HfPtSe2Te2 (Pm)

The starting structure is that of HfSe2 (P-3m1), with half of the Se replaced by Te and half of the Hf replaced by Pt in one ordered arrangement.

How was it computed?
We optimised the atoms and lattice with plane-wave PBE+D3(BJ) in VASP, keeping the symmetry.

Computing times, on virtual CPUs of a shared server
Method | k-points | One run
PBE+D3(BJ) (VASP) | 7×11×7 | 2.3 min on 2 CPUs
One run is the wall time to compute the 6-atom cell from scratch, at fixed geometry with those k-points, plus any analysis of its bands, orbitals and charges, which differs between methods.

The density of states is a broadened average over interpolated bands, and can be 20% or more from the value at the Fermi level itself.

Where are the atoms?
The crystal is monoclinic (Pm). Its primitive cell in extended XYZ format, in Å:
6
Lattice="6.1355 0 0.0721 0 3.8346 0 0.0714 0 6.2245" pbc="T T T"
Se 1.76 1.917 5.349
Se 1.477 0 2.028
Te 4.292 0 4.133
Te 4.705 1.917 0.994
Hf 0.16 1.917 3.407
Pt 0.127 0 6.02

What does the calculation predict?
Formation energy (eV/atom): PBE+D3(BJ) gives −0.646
Volume per atom (Å³): PBE+D3(BJ) gives 24.40
Density of states at E_F (states/eV per atom): PBE+D3(BJ) gives 0.25

It has no band gap in PBE+D3(BJ), and the states at the Fermi level are mainly Te p, Se p and Pt d.